Relaxed structures: MgAl2Se4

In a sheet of MgAl2Se4, one Al atom in 8 was replaced by Ge, Cd or In. All runs used one cell of 28 atoms, in which the atoms and the in-plane lattice relaxed.

A sheet of MgAl2Se4, relaxed in r2SCAN:
28
Lattice="7.7762 0 0 -3.8881 6.7344 0 0 0 22.6692" pbc="T T F"
Se 0 0 6.558
Se 3.888 0 6.558
Se -1.944 3.367 6.558
Se 1.944 3.367 6.558
Al 1.944 1.122 7.609
Al 5.832 1.122 7.609
Al 0 4.49 7.609
Al 3.888 4.49 7.609
Se 1.944 1.122 9.897
Se 5.832 1.122 9.897
Se 0 4.49 9.897
Se 3.888 4.49 9.897
Mg 0 0 11.335
Mg 3.888 0 11.335
Mg -1.944 3.367 11.335
Mg 1.944 3.367 11.335
Se 0 2.245 12.773
Se 3.888 2.245 12.773
Se -1.944 5.612 12.773
Se 1.944 5.612 12.773
Al 0 2.245 15.061
Al 3.888 2.245 15.061
Al -1.944 5.612 15.061
Al 1.944 5.612 15.061
Se 0 0 16.111
Se 3.888 0 16.111
Se -1.944 3.367 16.111
Se 1.944 3.367 16.111

Ge substituting for Al in a sheet of MgAl2Se4, 1 in 8, spin-polarized, relaxed in r2SCAN:
28
Lattice="7.8276 0 0 -3.9138 6.7789 0 0 0 22.6692" pbc="T T F"
Se 0 0.005 6.566
Se 3.914 0 6.575
Se -1.953 3.387 6.566
Se 1.953 3.387 6.566
Al 1.956 1.13 7.614
Al 5.871 1.13 7.614
Al 0 4.518 7.614
Al 3.914 4.519 7.587
Se 1.956 1.131 9.905
Se 5.872 1.131 9.905
Se 0 4.518 9.905
Se 3.914 4.519 9.875
Mg 3.914 0 11.348
Mg 1.981 3.403 11.321
Mg 5.847 3.403 11.321
Mg 3.914 6.752 11.321
Se 0 2.26 12.733
Se 3.914 2.261 12.759
Se -1.958 5.648 12.759
Se 1.958 5.648 12.759
Ge 0 2.26 15.096
Al 3.914 2.281 15.055
Al -1.975 5.638 15.055
Al 1.975 5.638 15.055
Se 3.914 0 16.061
Se 2.059 3.448 16.145
Se 5.769 3.448 16.145
Se 3.914 6.661 16.145

Ge substituting for Al in a sheet of MgAl2Se4, 1 in 8, spin-polarized, relaxed in PBEsol:
28
Lattice="7.7868 0 0 -3.8934 6.7436 0 0 0 22.6692" pbc="T T F"
Se 0 0.006 6.55
Se -1.942 3.369 6.55
Se 1.942 3.369 6.55
Se 3.893 0 6.56
Al 1.946 1.124 7.623
Al 5.841 1.124 7.623
Al 0 4.495 7.623
Al 3.893 4.496 7.596
Se 1.945 1.125 9.92
Se 5.842 1.125 9.92
Se 0 4.494 9.92
Se 3.893 4.496 9.889
Mg 3.893 0 11.344
Mg 1.968 3.384 11.323
Mg 5.819 3.384 11.323
Mg 3.893 6.72 11.323
Se 0 2.248 12.725
Se 3.893 2.249 12.744
Se -1.947 5.619 12.744
Se 1.947 5.619 12.744
Al 3.893 2.268 15.044
Al -1.964 5.61 15.044
Al 1.964 5.61 15.044
Ge 0 2.248 15.099
Se 3.893 0 16.076
Se 2.047 3.429 16.157
Se 5.74 3.429 16.157
Se 3.893 6.628 16.157

Cd substituting for Al in a sheet of MgAl2Se4, 1 in 8, spin-polarized, relaxed in r2SCAN:
28
Lattice="7.7932 0 0 -3.8966 6.7491 0 0 0 22.6692" pbc="T T F"
Se 0 0 6.514
Se 3.897 0 6.473
Se -1.948 3.375 6.514
Se 1.948 3.375 6.514
Al 1.96 1.118 7.55
Al 5.833 1.118 7.55
Al 0 4.513 7.55
Al 3.897 4.499 7.555
Se 1.975 1.109 9.843
Se 5.818 1.109 9.843
Se 0 4.53 9.843
Se 3.897 4.499 9.851
Mg 1.96 3.381 11.302
Mg 5.833 3.381 11.302
Mg 3.897 6.736 11.302
Mg 3.897 0 11.417
Se 0 2.25 12.607
Se 3.897 2.265 12.801
Se -1.962 5.617 12.801
Se 1.962 5.617 12.801
Cd 0 2.25 15.147
Al 3.897 2.312 15.167
Al -2.002 5.593 15.167
Al 2.002 5.593 15.167
Se 3.897 0 16.075
Se 2.059 3.439 16.238
Se 5.734 3.439 16.238
Se 3.897 6.621 16.238

Cd substituting for Al in a sheet of MgAl2Se4, 1 in 8, spin-polarized, relaxed in PBEsol:
28
Lattice="7.7446 0 0 -3.8723 6.707 0 0 0 22.6692" pbc="T T F"
Se 0 0 6.495
Se 3.872 0 6.451
Se -1.936 3.353 6.495
Se 1.936 3.353 6.495
Al 1.949 1.11 7.558
Al 5.795 1.11 7.558
Al 0 4.487 7.558
Al 3.872 4.471 7.562
Se 1.963 1.103 9.856
Se 5.782 1.103 9.856
Se 0 4.502 9.856
Se 3.872 4.471 9.864
Mg 1.945 3.359 11.305
Mg 5.8 3.359 11.305
Mg 3.872 6.697 11.305
Mg 3.872 0 11.412
Se 0 2.236 12.613
Se 3.872 2.253 12.789
Se -1.952 5.58 12.789
Se 1.952 5.58 12.789
Cd 0 2.236 15.139
Al 3.872 2.298 15.157
Al -1.99 5.558 15.157
Al 1.99 5.558 15.157
Se 3.872 0 16.089
Se 2.039 3.413 16.253
Se 5.705 3.413 16.253
Se 3.872 6.588 16.253

In substituting for Al in a sheet of MgAl2Se4, 1 in 8, relaxed in r2SCAN:
28
Lattice="7.8253 0 0 -3.9127 6.7769 0 0 0 22.6692" pbc="T T F"
Se 3.913 0 6.536
Se 0 0.002 6.558
Se -1.955 3.387 6.558
Se 1.955 3.387 6.558
Al 1.964 1.125 7.596
Al 5.861 1.125 7.596
Al 0 4.527 7.596
Al 3.913 4.518 7.583
Se 1.968 1.123 9.884
Se 5.857 1.123 9.884
Se 0 4.532 9.884
Se 3.913 4.518 9.877
Mg 1.979 3.401 11.302
Mg 5.846 3.401 11.302
Mg 3.913 6.751 11.302
Mg 3.913 0 11.355
Se 0 2.259 12.596
Se 3.913 2.264 12.788
Se -1.96 5.645 12.788
Se 1.96 5.645 12.788
In 0 2.259 15.067
Al 3.913 2.281 15.085
Al -1.975 5.637 15.085
Al 1.975 5.637 15.085
Se 3.913 0 16.095
Se 2.056 3.446 16.207
Se 5.769 3.446 16.207
Se 3.913 6.662 16.207

In substituting for Al in a sheet of MgAl2Se4, 1 in 8, relaxed in PBEsol:
28
Lattice="7.7853 0 0 -3.8927 6.7423 0 0 0 22.6692" pbc="T T F"
Se 0 0.004 6.542
Se 3.893 0 6.523
Se -1.943 3.369 6.542
Se 1.943 3.369 6.542
Al 1.955 1.119 7.607
Al 5.831 1.119 7.607
Al 0 4.505 7.607
Al 3.893 4.495 7.586
Se 1.956 1.118 9.902
Se 5.83 1.118 9.902
Se 0 4.506 9.902
Se 3.893 4.495 9.885
Mg 1.973 3.386 11.305
Mg 5.813 3.386 11.305
Mg 3.893 6.712 11.305
Mg 3.893 0 11.353
Se 0 2.247 12.586
Se 3.893 2.251 12.773
Se -1.95 5.617 12.773
Se 1.95 5.617 12.773
In 0 2.247 15.057
Al 3.893 2.269 15.075
Al -1.965 5.608 15.075
Al 1.965 5.608 15.075
Se 3.893 0 16.107
Se 2.044 3.428 16.22
Se 5.741 3.428 16.22
Se 3.893 6.629 16.22
